Relaxed structures: Ti3Fe2Pd

In Ti3Fe2Pd, every Pd atom was replaced by Ag or Pt. Each began in the structure of Ti3Fe2Pd, and the atoms and the lattice relaxed within its symmetry.

Ti3Fe2Pd (P4/mmm), relaxed in LDA (GPAW):
{"group": "P4/mmm", "cell": {"a": 2.834, "c": 9.674}, "sites": [["Fe", "2h", 0.5, 0.5, 0.1528], ["Pd", "1d", 0.5, 0.5, 0.5], ["Ti", "1a", 0, 0, 0], ["Ti", "2g", 0, 0, 0.3053]]}

Ti3Fe2Pd (P4/mmm), relaxed in OFR2 (VASP):
{"group": "P4/mmm", "cell": {"a": 2.873, "c": 9.77}, "sites": [["Fe", "2h", 0.5, 0.5, 0.1533], ["Pd", "1d", 0.5, 0.5, 0.5], ["Ti", "1a", 0, 0, 0], ["Ti", "2g", 0, 0, 0.3055]]}

Ti3Fe2Pd (P4/mmm), relaxed in rSCAN (GPAW):
{"group": "P4/mmm", "cell": {"a": 2.889, "c": 9.819}, "sites": [["Fe", "2h", 0.5, 0.5, 0.1533], ["Pd", "1d", 0.5, 0.5, 0.5], ["Ti", "1a", 0, 0, 0], ["Ti", "2g", 0, 0, 0.3053]]}

Ti3Fe2Ag (P4/mmm), relaxed in PBEsol (VASP):
{"group": "P4/mmm", "cell": {"a": 2.861, "c": 10.126}, "sites": [["Ag", "1d", 0.5, 0.5, 0.5], ["Fe", "2h", 0.5, 0.5, 0.1467], ["Ti", "1a", 0, 0, 0], ["Ti", "2g", 0, 0, 0.293]]}

Ti3Fe2Ag (P4/mmm), relaxed in OFR2 (VASP):
{"group": "P4/mmm", "cell": {"a": 2.876, "c": 10.113}, "sites": [["Ag", "1d", 0.5, 0.5, 0.5], ["Fe", "2h", 0.5, 0.5, 0.1474], ["Ti", "1a", 0, 0, 0], ["Ti", "2g", 0, 0, 0.2938]]}

Ti3Fe2Ag (P4/mmm), relaxed in LDA (SIESTA):
{"group": "P4/mmm", "cell": {"a": 2.851, "c": 9.918}, "sites": [["Ag", "1d", 0.5, 0.5, 0.5], ["Fe", "2h", 0.5, 0.5, 0.1485], ["Ti", "1a", 0, 0, 0], ["Ti", "2g", 0, 0, 0.2953]]}

Ti3Fe2Pt (P4/mmm), relaxed in PBEsol (VASP):
{"group": "P4/mmm", "cell": {"a": 2.858, "c": 9.775}, "sites": [["Fe", "2h", 0.5, 0.5, 0.1522], ["Pt", "1d", 0.5, 0.5, 0.5], ["Ti", "1a", 0, 0, 0], ["Ti", "2g", 0, 0, 0.3055]]}

Ti3Fe2Pt (P4/mmm), relaxed in LDA (GPAW):
{"group": "P4/mmm", "cell": {"a": 2.831, "c": 9.712}, "sites": [["Fe", "2h", 0.5, 0.5, 0.1518], ["Pt", "1d", 0.5, 0.5, 0.5], ["Ti", "1a", 0, 0, 0], ["Ti", "2g", 0, 0, 0.3051]]}

Ti3Fe2Pt (P4/mmm), relaxed in OFR2 (VASP):
{"group": "P4/mmm", "cell": {"a": 2.87, "c": 9.784}, "sites": [["Fe", "2h", 0.5, 0.5, 0.1527], ["Pt", "1d", 0.5, 0.5, 0.5], ["Ti", "1a", 0, 0, 0], ["Ti", "2g", 0, 0, 0.3058]]}

Ti3Fe2Pt (P4/mmm), relaxed in rSCAN (GPAW):
{"group": "P4/mmm", "cell": {"a": 2.886, "c": 9.83}, "sites": [["Fe", "2h", 0.5, 0.5, 0.1527], ["Pt", "1d", 0.5, 0.5, 0.5], ["Ti", "1a", 0, 0, 0], ["Ti", "2g", 0, 0, 0.3058]]}
